Monoclinic P2V2O7 from first principles

The starting structure is Materials Project mp-753985.

VASP relaxed the atoms and the lattice in PBE+U, with PBE PAW potentials (O, P, V_pv), a 520 eV cutoff, Gaussian smearing of 0.05 eV, U = 3.25 eV on V d and 5×2×4 k-points along the computed cell's own vectors. r2SCAN was run once at that geometry, with no U, from the same starting spins. The spins are collinear and spin–orbit coupling is left out, so no moment has an orbital part. An atom's moment is the part within a sphere round it, so the atoms' moments needn't add up to the cell's. In a test, such moments on V to Ni lay typically 0.2 to 0.4 μB from measured ordered moments. In a test, a search of spin orders like the one below ended with antiparallel spins for three in four known antiferromagnets, and with parallel ones for seven in eight ferromagnets.

Computing times, on virtual CPUs of a shared Intel Xeon server
Method | k-points | Work | Runs | Total CPU time
PBE+U (VASP) | 5×2×4 | 1 cell of 22 atoms, relaxed | 6 | 1.8 h
r2SCAN (VASP) | 5×2×4 | 1 cell of 22 atoms, fixed geometry | 1 | 44 min
A total includes any relaxation, mostly from another method's geometry, and further runs for band edges, spin states, other properties or references, whose cells and meshes can differ.

The PBE+U formation energy is against the pure elements, each relaxed by the same method but with no U on V. It includes the fitted corrections of Wang et al. (2021) that the Materials Project uses: −0.687 eV for each O and −1.700 eV for each V. In a test on known compounds, such values lay typically 0.05 eV per atom from measured enthalpies, and over 0.18 in one case of ten. It doesn't show whether the crystal is stable against other compounds.

Net spin moment of the 22-atom cell: PBE+U gives 0.00 μB, r2SCAN gives 0.00 μB
Formation energy: PBE+U gives −2.599 eV/atom
Volume: PBE+U gives 11.60 Å³ per atom

In PBE+U the state given has antiparallel spins that cancel, and a gap at the computed k-points. Its spins started with sizes of 3 μB on V. The crystal was first relaxed from a start with parallel spins, and two other patterns of signs were then tried at that geometry. The lower lay 19 meV per atom of V below the first state, so it was relaxed in its turn and is the one given. The first had parallel spins, with a net moment of 12.00 μB for this cell. An order that wasn't tried may lie lower. The relaxation kept the symmetry of the atoms and their starting spins. Any distortions of under 0.02 Å were then averaged out.

The crystal is monoclinic (P21/c). Its 22-atom cell in POSCAR format:
P2V2O7
1.0
4.5708 0 -0.0005
0 10.3905 0
-0.6077 0 5.3756
O P V
14 4 4
Direct
0.5 0.5 0.5
0.5 0 0
0.8706 0.3251 0.5384
0.1294 0.8251 0.9616
0.8706 0.1749 0.0384
0.1294 0.6749 0.4616
0.7825 0.0452 0.6375
0.2175 0.5452 0.8625
0.7825 0.4548 0.1375
0.2175 0.9548 0.3625
0.3843 0.1995 0.7533
0.6157 0.6995 0.7467
0.3843 0.3005 0.2533
0.6157 0.8005 0.2467
0.3603 0.6104 0.6502
0.6397 0.1104 0.8498
0.3603 0.8896 0.1502
0.6397 0.3896 0.3498
0.9056 0.657 0.0797
0.0944 0.157 0.4203
0.9056 0.843 0.5797
0.0944 0.343 0.9203

Spin moments in μB, in the same order of atoms:
PBE+U: 0.00 0.00 0.00 0.00 0.00 0.00 0.00 0.00 0.00 0.00 0.00 0.00 0.00 0.00 0.00 0.00 0.00 0.00 2.73 2.73 −2.73 −2.73
r2SCAN: 0.00 0.00 0.00 0.00 0.00 0.00 0.00 0.00 0.00 0.00 0.00 0.00 0.00 0.00 0.00 0.00 0.00 0.00 2.66 2.66 −2.66 −2.66